Relaxed structures: AgCuAl2S4

Hydrostatic pressure was applied to AgCuAl2S4. The atoms and the lattice relaxed at each pressure.

AgCuAl2S4 (I-42m), relaxed in HSE06 (VASP):
{"group": "I-42m", "cell": {"a": 5.294, "c": 11.349}, "sites": [["Ag", "2a", 0, 0, 0], ["Al", "4d", 0, 0.5, 0.25], ["Cu", "2b", 0, 0, 0.5], ["S", "8i", 0.2345, 0.2345, 0.6364]]}

AgCuAl2S4 (I-42m), relaxed in PBEsol (VASP):
{"group": "I-42m", "cell": {"a": 5.3, "c": 10.995}, "sites": [["Ag", "2a", 0, 0, 0], ["Al", "4d", 0, 0.5, 0.25], ["Cu", "2b", 0, 0, 0.5], ["S", "8i", 0.2336, 0.2336, 0.6323]]}

AgCuAl2S4 (I-42m), relaxed in SOGGA (VASP):
{"group": "I-42m", "cell": {"a": 5.285, "c": 10.941}, "sites": [["Ag", "2a", 0, 0, 0], ["Al", "4d", 0, 0.5, 0.25], ["Cu", "2b", 0, 0, 0.5], ["S", "8i", 0.2336, 0.2336, 0.6318]]}

AgCuAl2S4 (I-42m), at 5 GPa, relaxed in HSE06 (VASP):
{"group": "I-42m", "cell": {"a": 5.2, "c": 11.098}, "sites": [["Ag", "2a", 0, 0, 0], ["Al", "4d", 0, 0.5, 0.25], ["Cu", "2b", 0, 0, 0.5], ["S", "8i", 0.2341, 0.2341, 0.6351]]}

AgCuAl2S4 (I-42m), at 5 GPa, relaxed in PBEsol (VASP):
{"group": "I-42m", "cell": {"a": 5.213, "c": 10.778}, "sites": [["Ag", "2a", 0, 0, 0], ["Al", "4d", 0, 0.5, 0.25], ["Cu", "2b", 0, 0, 0.5], ["S", "8i", 0.2335, 0.2335, 0.6316]]}

AgCuAl2S4 (I-42m), at 5 GPa, relaxed in r2SCAN (VASP):
{"group": "I-42m", "cell": {"a": 5.214, "c": 10.952}, "sites": [["Ag", "2a", 0, 0, 0], ["Al", "4d", 0, 0.5, 0.25], ["Cu", "2b", 0, 0, 0.5], ["S", "8i", 0.2329, 0.2329, 0.6339]]}

AgCuAl2S4 (I-42m), at 5 GPa, relaxed in SOGGA (VASP):
{"group": "I-42m", "cell": {"a": 5.201, "c": 10.73}, "sites": [["Ag", "2a", 0, 0, 0], ["Al", "4d", 0, 0.5, 0.25], ["Cu", "2b", 0, 0, 0.5], ["S", "8i", 0.2334, 0.2334, 0.6311]]}

AgCuAl2S4 (I-42m), at 10 GPa, relaxed in HSE06 (VASP):
{"group": "I-42m", "cell": {"a": 5.126, "c": 10.916}, "sites": [["Ag", "2a", 0, 0, 0], ["Al", "4d", 0, 0.5, 0.25], ["Cu", "2b", 0, 0, 0.5], ["S", "8i", 0.2338, 0.2338, 0.6342]]}

AgCuAl2S4 (I-42m), at 10 GPa, relaxed in PBEsol (VASP):
{"group": "I-42m", "cell": {"a": 5.144, "c": 10.607}, "sites": [["Ag", "2a", 0, 0, 0], ["Al", "4d", 0, 0.5, 0.25], ["Cu", "2b", 0, 0, 0.5], ["S", "8i", 0.2333, 0.2333, 0.6311]]}

AgCuAl2S4 (I-42m), at 10 GPa, relaxed in r2SCAN (VASP):
{"group": "I-42m", "cell": {"a": 5.144, "c": 10.77}, "sites": [["Ag", "2a", 0, 0, 0], ["Al", "4d", 0, 0.5, 0.25], ["Cu", "2b", 0, 0, 0.5], ["S", "8i", 0.2328, 0.2328, 0.6332]]}

AgCuAl2S4 (I-42m), at 10 GPa, relaxed in SOGGA (VASP):
{"group": "I-42m", "cell": {"a": 5.134, "c": 10.56}, "sites": [["Ag", "2a", 0, 0, 0], ["Al", "4d", 0, 0.5, 0.25], ["Cu", "2b", 0, 0, 0.5], ["S", "8i", 0.2334, 0.2334, 0.6307]]}

AgCuAl2S4 (I-42m), at 15 GPa, relaxed in HSE06 (VASP):
{"group": "I-42m", "cell": {"a": 5.064, "c": 10.778}, "sites": [["Ag", "2a", 0, 0, 0], ["Al", "4d", 0, 0.5, 0.25], ["Cu", "2b", 0, 0, 0.5], ["S", "8i", 0.2336, 0.2336, 0.6335]]}

AgCuAl2S4 (I-42m), at 15 GPa, relaxed in PBEsol (VASP):
{"group": "I-42m", "cell": {"a": 5.086, "c": 10.463}, "sites": [["Ag", "2a", 0, 0, 0], ["Al", "4d", 0, 0.5, 0.25], ["Cu", "2b", 0, 0, 0.5], ["S", "8i", 0.2332, 0.2332, 0.6308]]}

AgCuAl2S4 (I-42m), at 15 GPa, relaxed in r2SCAN (VASP):
{"group": "I-42m", "cell": {"a": 5.084, "c": 10.625}, "sites": [["Ag", "2a", 0, 0, 0], ["Al", "4d", 0, 0.5, 0.25], ["Cu", "2b", 0, 0, 0.5], ["S", "8i", 0.2327, 0.2327, 0.6327]]}

AgCuAl2S4 (I-42m), at 15 GPa, relaxed in SOGGA (VASP):
{"group": "I-42m", "cell": {"a": 5.077, "c": 10.422}, "sites": [["Ag", "2a", 0, 0, 0], ["Al", "4d", 0, 0.5, 0.25], ["Cu", "2b", 0, 0, 0.5], ["S", "8i", 0.2333, 0.2333, 0.6304]]}

AgCuAl2S4 (I-42m), at 20 GPa, relaxed in HSE06 (VASP):
{"group": "I-42m", "cell": {"a": 5.005, "c": 10.668}, "sites": [["Ag", "2a", 0, 0, 0], ["Al", "4d", 0, 0.5, 0.25], ["Cu", "2b", 0, 0, 0.5], ["S", "8i", 0.2334, 0.2334, 0.633]]}

AgCuAl2S4 (I-42m), at 20 GPa, relaxed in PBEsol (VASP):
{"group": "I-42m", "cell": {"a": 5.036, "c": 10.339}, "sites": [["Ag", "2a", 0, 0, 0], ["Al", "4d", 0, 0.5, 0.25], ["Cu", "2b", 0, 0, 0.5], ["S", "8i", 0.2332, 0.2332, 0.6306]]}

AgCuAl2S4 (I-42m), at 20 GPa, relaxed in r2SCAN (VASP):
{"group": "I-42m", "cell": {"a": 5.032, "c": 10.502}, "sites": [["Ag", "2a", 0, 0, 0], ["Al", "4d", 0, 0.5, 0.25], ["Cu", "2b", 0, 0, 0.5], ["S", "8i", 0.2326, 0.2326, 0.6323]]}

AgCuAl2S4 (I-42m), at 20 GPa, relaxed in SOGGA (VASP):
{"group": "I-42m", "cell": {"a": 5.027, "c": 10.301}, "sites": [["Ag", "2a", 0, 0, 0], ["Al", "4d", 0, 0.5, 0.25], ["Cu", "2b", 0, 0, 0.5], ["S", "8i", 0.2332, 0.2332, 0.6302]]}
